Relaxed structures: MnFe4Co2

The amount of Zn in MnFe4Co2 was varied, by putting it in place of one Co atom (site 1 of 2) in cells of 28 and 14 atoms. In each cell the atoms and the lattice relaxed.

MnFe4Co2 (R3m), spin-polarized, relaxed in PBEsol (doubtful):
{"group": "R3m", "cell": {"a": 2.431, "c": 41.86}, "sites": [["Co", "3a", 0, 0, 0.0002], ["Co", "3a", 0, 0, 0.2855], ["Fe", "3a", 0, 0, 0.1427], ["Fe", "3a", 0, 0, 0.5708], ["Fe", "3a", 0, 0, 0.7151], ["Fe", "3a", 0, 0, 0.8568], ["Mn", "3a", 0, 0, 0.4288]]}

Zn substituting for Co (site 1 of 2) in MnFe4Co2 (R3m), 25% Zn, spin-polarized, relaxed in r2SCAN:
14
Lattice="-2.6089 0 0 1.3044 -2.2593 0 0 1.5062 29.1374" pbc="T T T"
Fe 0 -1.506 2.061
Mn -1.304 -0.753 4.225
Fe 0 0 6.39
Fe 0 -1.506 8.501
Fe -1.304 -0.753 10.548
Co 0 0 12.508
Co 0 -1.506 14.469
Fe -1.304 -0.753 16.492
Mn 0 0 18.638
Fe -1.304 0.753 20.823
Fe -1.304 -0.753 22.94
Fe 0 0 24.994
Co -1.304 0.753 26.918
Zn -1.304 -0.753 29.025

Zn substituting for Co (site 1 of 2) in MnFe4Co2 (R3m), 25% Zn, spin-polarized, relaxed in PBEsol (doubtful):
14
Lattice="-2.4437 0 0 1.2219 -2.1163 0 0 1.4109 28.0237" pbc="T T T"
Zn 0 0 0.002
Fe 0 -1.411 2.171
Mn -1.222 -0.705 4.054
Fe 0 0 6.065
Fe 0 -1.411 8.03
Fe -1.222 -0.705 10.005
Co 0 0 12.021
Co -1.222 0.705 14.018
Fe -1.222 -0.705 16.038
Mn 0 0 17.996
Fe -1.222 0.705 19.973
Fe -1.222 -0.705 21.952
Fe 0 0 23.941
Co -1.222 0.705 25.888
